HfV4C2N3 (R3m)

This crystal was derived from HfZr4C2N3 (R3m; itself made from ZrN by substitution) by replacing Zr by V.

The geometry is from PBE (420 eV cutoff) under symmetry constraints. Values from the machine-learned potential MACE-MPA-0 follow a separate relaxation.

Computing times, on virtual CPUs of a shared Intel Xeon (Granite Rapids) server
Method | k-points | One run
PBE | 12×12×3 | 2.2 min on 6 CPUs
MACE-MPA-0 | n/a | under 1 s on 1 CPU
One run is the wall time to compute the 10-atom cell from scratch, at fixed geometry with those k-points, plus any analysis of its bands, orbitals and charges, which differs between methods.

The density of states is a broadened average over interpolated bands, and can be 20% or more from the value at the Fermi level itself. In a related crystal, the density of states at E_F still moved on a denser k-mesh. The formation energy's elemental references include diamond-cubic C. Bulk HfV4C2N3 was computed with parallel spins. At its relaxed geometry under PBE, the lower of two antiparallel starts ends within 15 meV per magnetic atom, so the true order is left open.

Property | Method and value
Formation energy (eV/atom) | PBE gives −0.852, MACE-MPA-0 gives −0.895
Spin moment per atom (μB) | PBE gives 0.10
Volume per atom (Å³) | PBE gives 9.53, MACE-MPA-0 gives 9.45
Bulk modulus (GPa) | MACE-MPA-0 gives 281
Density of states at E_F (states/eV per atom) | PBE gives 0.66

It has no band gap in PBE, and the states at the Fermi level are mainly V d. r2SCAN in a DFT program has no result, as it didn't converge within the allowed steps.

At 0 K, MACE-MPA-0 finds no imaginary vibration in a supercell of 40 atoms.

The crystal is trigonal, R3m (No. 160, hexagonal axes), with a = 3.008 Å, c = 36.489 Å. Its sites are C 3a (0, 0, 0.0026), 3a (0, 0, 0.1948); N 3a (0, 0, 0.4005), 3a (0, 0, 0.7966), 3a (0, 0, 0.6043); V 3a (0, 0, 0.6993), 3a (0, 0, 0.0996), 3a (0, 0, 0.4974), 3a (0, 0, 0.3055); Hf 3a (0, 0, 0.8994).